Triclinic AlGa7P4As4 from first principles

AlGa7P4As4 was built from Al2PAs (C2/m; itself made from AlAs by substitution) by replacing 87.5% of the Al by Ga in an ordered pattern.

How was it computed?
Structure relaxed by PBEsol in a DFT program. Also run on that structure: the hybrid HISS+SOC.

Computing times, on virtual CPUs of a shared AMD EPYC server
Method | k-points | One run
PBEsol | 6×6×5 | 1.8 min on 2 CPUs
HISS+SOC | 6×6×5 | 15 min on 16 CPUs
One run is the wall time to compute the 16-atom cell from scratch, at fixed geometry with those k-points, plus any analysis of its bands, orbitals and charges, which differs between methods.

The formation energy's elemental references include orthorhombic P. HISS+SOC tends to make a metal's bands too wide and its moments too large, so a GGA is often nearer to measurement. HISS is a doubly range-separated hybrid on PBE, with exact exchange only at middle range. The density of states is a broadened average over interpolated bands, and can be 20% or more from the value at the Fermi level itself.

Where are the atoms?
The crystal is triclinic (P-1). Its primitive cell in extended XYZ format, in Å:
16
Lattice="-3.887 -1.824 -5.7139 -6.9564 1.8214 -0.1589 -0.0121 7.2379 0.0272" pbc="T T T"
Ga -8.037 3.616 -4.49
Ga -7.996 -0.008 -4.488
Ga 0 0 0
Ga -0.006 3.619 0.014
Ga -2.86 7.243 -1.357
Ga -2.818 3.62 -1.355
Ga -5.422 -0.001 -2.936
Al -5.428 3.618 -2.923
P -6.266 5.398 -4.58
P -6.234 1.831 -4.559
P -4.621 5.404 -1.287
P -4.589 1.837 -1.266
As -3.043 -0.023 -4.054
As -3.04 3.62 -4.012
As -7.815 3.615 -1.834
As -7.813 7.259 -1.792

What is known of its stability?
At 0 K, PBEsol finds no imaginary vibration at the zone centre. Its PBEsol energy of mixing from Al2PAs and Ga2PAs in the C2/m structure is +6 meV/atom.

What does the calculation predict?
Method | Formation energy (eV/atom) | Volume per atom (Å³) | Density of states within 0.4 eV of E_F (states/eV per atom)
PBEsol | −0.056 | 17.66 | 0.38
HISS+SOC | n/a | n/a | 0.28

It has no band gap in PBEsol, and the states at the Fermi level are mainly As p and P p. It has none in HISS+SOC either. r2SCAN in a DFT program has no result, as its relaxation didn't settle in 14 steps. The hybrid HSE06 in a DFT program has no result, as it relaxes the crystal to another structure.